Relaxed structures: Sr3SiO

Films of Sr3SiO with (001) faces were cut to different thicknesses. Each has the bulk's composition, and bare surfaces. The in-plane lattice was held at the bulk's, and all atoms relaxed.

Sr3SiO (Pnma), relaxed in HSE06:
{"group": "Pnma", "cell": {"a": 7.135, "b": 10.086, "c": 7.118}, "sites": [["O", "4a", 0, 0, 0], ["Si", "4c", 0.0231, 0.25, 0.4951], ["Sr", "4c", 0.0087, 0.75, 0.0582], ["Sr", "8d", 0.2204, 0.5303, 0.7201]]}

The (001) surface of Sr3SiO (Pnma), 3.5 Å film, relaxed in HSE06:
10
Lattice="7.1345 0 0 0 10.086 0 0 0 16.0941" pbc="T T F"
Sr 2.158 0.026 6.978
Sr 2.158 5.017 6.978
Sr 7.01 7.564 7.785
Si 3.648 7.564 7.87
O 0 0 8.047
O 0 5.043 8.047
Si 3.487 2.521 8.224
Sr 0.125 2.521 8.31
Sr 4.976 5.069 9.116
Sr 4.976 10.06 9.116

The (001) surface of Sr3SiO (Pnma), 3.5 Å film, relaxed in PBEsol:
10
Lattice="7.0715 0 0 0 9.9946 0 0 0 16.0941" pbc="T T F"
Sr 2.14 0.055 6.974
Sr 2.14 4.942 6.974
Sr 6.956 7.496 7.729
Si 3.624 7.496 7.802
O 0 0 8.047
O 0 4.997 8.047
Si 3.448 2.499 8.292
Sr 0.115 2.499 8.365
Sr 4.931 5.052 9.12
Sr 4.931 9.939 9.12

The (001) surface of Sr3SiO (Pnma), 3.5 Å film, relaxed in r2SCAN:
10
Lattice="7.1392 0 0 0 10.0938 0 0 0 16.0941" pbc="T T F"
Sr 2.162 0.031 6.967
Sr 2.162 5.016 6.967
Sr 7.023 7.57 7.783
Si 3.643 7.57 7.872
O 0 0 8.047
O 0 5.047 8.047
Si 3.496 2.523 8.222
Sr 0.117 2.523 8.311
Sr 4.977 5.077 9.127
Sr 4.977 10.063 9.127

The (001) surface of Sr3SiO (Pnma), 3.5 Å film, relaxed in r2SCAN+D4:
10
Lattice="7.1181 0 0 0 10.0681 0 0 0 16.0941" pbc="T T F"
Sr 2.158 0.035 6.958
Sr 2.158 4.999 6.958
Sr 7.014 7.551 7.794
Si 3.623 7.551 7.877
O 0 0 8.047
O 0 5.034 8.047
Si 3.495 2.517 8.217
Sr 0.104 2.517 8.3
Sr 4.96 5.069 9.136
Sr 4.96 10.033 9.136

The (001) surface of Sr3SiO (Pnma), 7.0 Å film, relaxed in HSE06:
20
Lattice="7.1345 0 0 0 10.086 0 0 0 19.6179" pbc="T T F"
Sr 2.196 0 6.774
Sr 2.196 5.043 6.774
O 0.21 0 8.103
Sr 7.074 2.521 8.134
O 0.21 5.043 8.103
Sr 7.074 7.564 8.14
Si 3.282 2.521 8.238
Si 3.284 7.564 8.24
Sr 5.072 0.002 9.345
Sr 5.072 5.041 9.345
Sr 1.505 0.002 10.273
Sr 1.505 5.041 10.273
Si 6.85 2.521 11.38
Si 6.851 7.564 11.378
O 3.777 0 11.514
Sr 3.507 2.521 11.484
O 3.777 5.043 11.514
Sr 3.507 7.564 11.477
Sr 5.763 0 12.844
Sr 5.763 5.043 12.844

The (001) surface of Sr3SiO (Pnma), 7.0 Å film, relaxed in PBEsol:
20
Lattice="7.0715 0 0 0 9.9946 0 0 0 19.6179" pbc="T T F"
Sr 2.19 0 6.791
Sr 2.19 4.998 6.791
O 0.217 0 8.106
Sr 7.005 2.499 8.129
O 0.217 4.997 8.106
Sr 7.005 7.496 8.131
Si 3.232 2.499 8.293
Si 3.232 7.496 8.294
Sr 5.035 0.001 9.358
Sr 5.035 4.996 9.358
Sr 1.499 0.001 10.26
Sr 1.499 4.996 10.26
Si 6.768 2.499 11.325
Si 6.768 7.496 11.324
O 3.753 0 11.512
Sr 3.469 2.499 11.489
O 3.753 4.997 11.512
Sr 3.469 7.496 11.487
Sr 5.726 0 12.827
Sr 5.726 4.998 12.827

The (001) surface of Sr3SiO (Pnma), 7.0 Å film, relaxed in r2SCAN:
20
Lattice="7.1392 0 0 0 10.0938 0 0 0 19.6179" pbc="T T F"
Sr 2.202 0 6.763
Sr 2.202 5.047 6.763
O 0.211 0 8.107
Sr 7.069 2.523 8.127
O 0.211 5.047 8.107
Sr 7.07 7.57 8.13
Si 3.285 2.523 8.245
Si 3.286 7.57 8.245
Sr 5.079 0.001 9.347
Sr 5.079 5.046 9.347
Sr 1.509 0.001 10.271
Sr 1.509 5.046 10.271
Si 6.855 2.523 11.373
Si 6.856 7.57 11.373
O 3.781 0 11.511
Sr 3.5 2.523 11.491
O 3.781 5.047 11.511
Sr 3.5 7.57 11.488
Sr 5.772 0 12.855
Sr 5.772 5.047 12.855

The (001) surface of Sr3SiO (Pnma), 7.0 Å film, relaxed in r2SCAN+D4:
20
Lattice="7.1181 0 0 0 10.0681 0 0 0 19.6179" pbc="T T F"
Sr 2.203 0 6.762
Sr 2.203 5.034 6.762
O 0.209 0 8.101
Sr 7.037 2.517 8.116
O 0.209 5.034 8.101
Sr 7.038 7.551 8.116
Si 3.279 2.517 8.251
Si 3.279 7.551 8.251
Sr 5.067 0 9.358
Sr 5.067 5.034 9.358
Sr 1.508 0 10.26
Sr 1.508 5.034 10.26
Si 6.838 2.517 11.367
Si 6.838 7.551 11.367
O 3.768 0 11.517
Sr 3.478 2.517 11.502
O 3.768 5.034 11.517
Sr 3.478 7.551 11.502
Sr 5.762 0 12.856
Sr 5.762 5.034 12.856

The (001) surface of Sr3SiO (Pnma), 10.6 Å film, relaxed in HSE06:
30
Lattice="7.1345 0 0 0 10.086 0 0 0 23.1416" pbc="T T F"
Sr 2.221 5.051 6.73
Sr 2.221 10.078 6.73
O 0.191 5.054 8.07
Sr 7.04 7.564 8.103
O 0.191 10.075 8.07
Sr 0.008 2.521 8.173
Si 3.341 2.521 8.197
Si 3.348 7.564 8.22
Sr 5.059 0.029 9.359
Sr 5.059 5.014 9.359
Sr 1.513 5.111 10.169
Sr 1.513 10.018 10.169
O 3.567 0 11.571
Si 0.024 2.521 11.551
Sr 3.483 2.521 11.55
O 3.567 5.043 11.571
Sr 3.652 7.564 11.591
Si 7.111 7.564 11.591
Sr 5.621 0.068 12.972
Sr 5.621 4.975 12.972
Sr 2.076 5.072 13.783
Sr 2.076 10.057 13.783
Si 3.787 2.521 14.921
Si 3.794 7.564 14.945
Sr 0.094 2.521 15.038
Sr 7.127 7.564 14.969
O 6.944 0.011 15.071
O 6.944 5.032 15.071
Sr 4.913 0.008 16.412
Sr 4.913 5.035 16.412

The (001) surface of Sr3SiO (Pnma), 10.6 Å film, relaxed in PBEsol:
30
Lattice="7.0715 0 0 0 9.9946 0 0 0 23.1416" pbc="T T F"
Sr 2.181 5.004 6.768
Sr 2.181 9.988 6.768
O 0.173 5.009 8.096
Sr 6.951 7.496 8.129
O 0.173 9.983 8.096
Sr 7.061 2.499 8.216
Si 3.273 2.499 8.262
Si 3.281 7.496 8.286
Sr 4.994 0.03 9.382
Sr 4.994 4.967 9.382
Sr 1.491 5.076 10.182
Sr 1.491 9.915 10.182
Sr 3.439 2.499 11.548
O 3.536 0 11.571
Si 0.031 2.499 11.55
O 3.536 4.997 11.571
Sr 3.632 7.496 11.594
Si 7.04 7.496 11.591
Sr 5.581 0.079 12.959
Sr 5.581 4.918 12.959
Sr 2.077 5.027 13.76
Sr 2.077 9.965 13.76
Si 3.791 2.499 14.856
Sr 0.01 7.496 14.926
Si 3.799 7.496 14.879
O 6.898 0.012 15.045
Sr 0.12 2.499 15.013
O 6.898 4.985 15.045
Sr 4.89 0.007 16.374
Sr 4.89 4.99 16.374

The (001) surface of Sr3SiO (Pnma), 10.6 Å film, relaxed in r2SCAN:
30
Lattice="7.1392 0 0 0 10.0938 0 0 0 23.1416" pbc="T T F"
Sr 2.216 5.057 6.72
Sr 2.216 10.084 6.72
O 0.18 5.06 8.072
Sr 7.017 7.57 8.09
O 0.18 10.081 8.072
Si 3.334 2.523 8.2
Sr 7.134 2.523 8.169
Si 3.344 7.57 8.229
Sr 5.058 0.034 9.363
Sr 5.058 5.013 9.363
Sr 1.511 5.125 10.164
Sr 1.511 10.015 10.164
Si 0.025 2.523 11.545
Sr 3.472 2.523 11.548
O 3.57 0 11.571
O 3.57 5.047 11.571
Sr 3.667 7.57 11.593
Si 7.115 7.57 11.596
Sr 5.628 0.078 12.977
Sr 5.628 4.969 12.977
Sr 2.081 5.081 13.779
Sr 2.081 10.06 13.779
Si 3.795 2.523 14.913
Si 3.806 7.57 14.941
Sr 0.005 7.57 14.973
O 6.959 0.013 15.07
Sr 0.122 2.523 15.052
O 6.959 5.034 15.07
Sr 4.923 0.01 16.421
Sr 4.923 5.037 16.421

The (001) surface of Sr3SiO (Pnma), 10.6 Å film, relaxed in r2SCAN+D4:
30
Lattice="7.1181 0 0 0 10.0681 0 0 0 23.1416" pbc="T T F"
Sr 2.222 5.043 6.724
Sr 2.222 10.059 6.724
O 0.181 5.047 8.069
Sr 6.991 7.551 8.082
O 0.181 10.055 8.069
Si 3.329 2.517 8.211
Sr 7.101 2.517 8.156
Si 3.342 7.551 8.236
Sr 5.049 0.034 9.378
Sr 5.049 5 9.378
Sr 1.507 5.108 10.159
Sr 1.507 9.994 10.159
Si 0.018 2.517 11.54
O 3.559 0 11.571
Sr 3.467 2.517 11.551
O 3.559 5.034 11.571
Sr 3.651 7.551 11.591
Si 7.101 7.551 11.601
Sr 5.611 0.074 12.982
Sr 5.611 4.96 12.982
Sr 2.069 5.069 13.764
Sr 2.069 10.034 13.764
Si 3.776 2.517 14.905
Si 3.789 7.551 14.931
Sr 0.017 7.551 14.986
O 6.937 0.013 15.072
Sr 0.127 2.517 15.06
O 6.937 5.021 15.072
Sr 4.896 0.009 16.418
Sr 4.896 5.025 16.418

The (001) surface of Sr3SiO (Pnma), 14.1 Å film, relaxed in HSE06:
40
Lattice="7.1345 0 0 0 10.086 0 0 0 26.6653" pbc="T T F"
Sr 2.236 0 6.718
Sr 2.236 5.043 6.718
O 0.189 -0.001 8.041
O 0.189 5.044 8.041
Sr 7.056 2.521 8.082
Sr 7.051 7.564 8.076
Si 3.329 2.521 8.218
Si 3.328 7.564 8.22
Sr 5.077 -0.001 9.394
Sr 5.077 5.044 9.394
Sr 1.508 5.047 10.122
Sr 1.508 10.082 10.122
Si 7.045 2.521 11.521
Si 7.04 7.564 11.522
O 3.588 0 11.581
Sr 3.575 2.521 11.574
O 3.588 5.043 11.581
Sr 3.58 7.564 11.584
Sr 5.639 0.004 13.014
Sr 5.639 5.039 13.014
Sr 2.072 0.004 13.652
Sr 2.072 5.039 13.652
O 0.021 0 15.084
Sr 0.008 2.521 15.091
Si 3.478 2.521 15.144
O 0.021 5.043 15.084
Sr 0.013 7.564 15.082
Si 3.473 7.564 15.144
Sr 5.076 5.047 16.544
Sr 5.076 10.082 16.544
Sr 1.51 -0.001 17.272
Sr 1.51 5.044 17.272
Si 6.896 2.521 18.448
Si 6.895 7.564 18.446
O 3.756 -0.001 18.624
Sr 3.489 2.521 18.583
O 3.756 5.044 18.624
Sr 3.484 7.564 18.589
Sr 5.803 0 19.948
Sr 5.803 5.043 19.948

The (001) surface of Sr3SiO (Pnma), 14.1 Å film, relaxed in PBEsol:
40
Lattice="7.0715 0 0 0 9.9946 0 0 0 26.6653" pbc="T T F"
Sr 2.211 0.001 6.775
Sr 2.211 4.996 6.775
O 0.185 0 8.085
Sr 6.985 2.499 8.134
O 0.185 4.998 8.085
Sr 6.985 7.496 8.128
Si 3.271 2.499 8.309
Si 3.267 7.496 8.31
Sr 5.028 5 9.436
Sr 5.028 9.991 9.436
Sr 1.501 5.002 10.155
Sr 1.501 9.99 10.155
Si 6.986 2.499 11.541
Si 6.978 7.496 11.538
O 3.57 0 11.595
Sr 3.556 2.499 11.599
O 3.57 4.997 11.595
Sr 3.56 7.496 11.612
Sr 5.606 0.005 13.018
Sr 5.606 4.992 13.018
Sr 2.07 0.005 13.648
Sr 2.07 4.992 13.648
O 0.034 0 15.07
Sr 0.02 2.499 15.066
Si 3.45 2.499 15.125
O 0.034 4.997 15.07
Sr 0.024 7.496 15.053
Si 3.442 7.496 15.127
Sr 5.036 5.002 16.51
Sr 5.036 9.99 16.51
Sr 1.492 5 17.23
Sr 1.492 9.991 17.23
Si 6.807 2.499 18.357
Si 6.803 7.496 18.356
Sr 3.449 2.499 18.532
Sr 3.449 7.496 18.537
O 3.721 0 18.581
O 3.721 4.998 18.581
Sr 5.747 0.001 19.891
Sr 5.747 4.996 19.891

The (001) surface of Sr3SiO (Pnma), 14.1 Å film, relaxed in r2SCAN:
40
Lattice="7.1392 0 0 0 10.0938 0 0 0 26.6653" pbc="T T F"
Sr 2.235 0 6.708
Sr 2.235 5.047 6.708
O 0.183 5.048 8.044
O 0.183 10.093 8.044
Sr 7.049 2.523 8.078
Sr 7.042 7.57 8.068
Si 3.327 2.523 8.224
Si 3.326 7.57 8.226
Sr 5.081 5.048 9.394
Sr 5.081 10.092 9.394
Sr 1.512 5.054 10.119
Sr 1.512 10.087 10.119
Si 7.058 2.523 11.526
Si 7.05 7.57 11.527
O 3.596 0 11.577
Sr 3.582 2.523 11.572
O 3.596 5.046 11.577
Sr 3.59 7.57 11.588
Sr 5.646 0.007 13.019
Sr 5.646 5.04 13.019
Sr 2.077 0.007 13.646
Sr 2.077 5.04 13.646
O 0.027 0 15.088
Sr 0.012 2.523 15.094
Si 3.489 2.523 15.139
O 0.027 5.046 15.088
Sr 0.02 7.57 15.078
Si 3.481 7.57 15.138
Sr 5.081 5.054 16.546
Sr 5.081 10.087 16.546
Sr 1.511 5.048 17.271
Sr 1.511 10.092 17.271
Si 6.897 2.523 18.441
Si 6.896 7.57 18.439
Sr 3.479 2.523 18.587
O 3.752 5.048 18.621
Sr 3.473 7.57 18.597
O 3.752 10.093 18.621
Sr 5.805 0 19.957
Sr 5.805 5.047 19.957

The (001) surface of Sr3SiO (Pnma), 14.1 Å film, relaxed in r2SCAN+D4:
40
Lattice="7.1181 0 0 0 10.0681 0 0 0 26.6653" pbc="T T F"
Sr 2.236 0 6.715
Sr 2.236 5.034 6.715
O 0.182 -0.001 8.048
O 0.182 5.035 8.048
Sr 7.017 2.517 8.073
Sr 7.014 7.551 8.069
Si 3.322 2.517 8.236
Si 3.321 7.551 8.238
Sr 5.07 -0.001 9.41
Sr 5.07 5.035 9.41
Sr 1.508 5.037 10.121
Sr 1.508 10.065 10.121
Si 7.037 2.517 11.532
Si 7.033 7.551 11.533
O 3.585 0 11.579
Sr 3.57 2.517 11.582
O 3.585 5.034 11.579
Sr 3.574 7.551 11.589
Sr 5.625 0.003 13.025
Sr 5.625 5.031 13.025
Sr 2.066 0.003 13.64
Sr 2.066 5.031 13.64
O 0.026 0 15.086
Sr 0.011 2.517 15.084
Si 3.478 2.517 15.134
O 0.026 5.034 15.086
Sr 0.015 7.551 15.076
Si 3.474 7.551 15.133
Sr 5.067 5.037 16.545
Sr 5.067 10.065 16.545
Sr 1.511 -0.001 17.255
Sr 1.511 5.035 17.255
Si 6.881 2.517 18.429
Si 6.88 7.551 18.427
O 3.741 -0.001 18.618
Sr 3.458 2.517 18.592
O 3.741 5.035 18.618
Sr 3.455 7.551 18.597
Sr 5.795 0 19.95
Sr 5.795 5.034 19.95
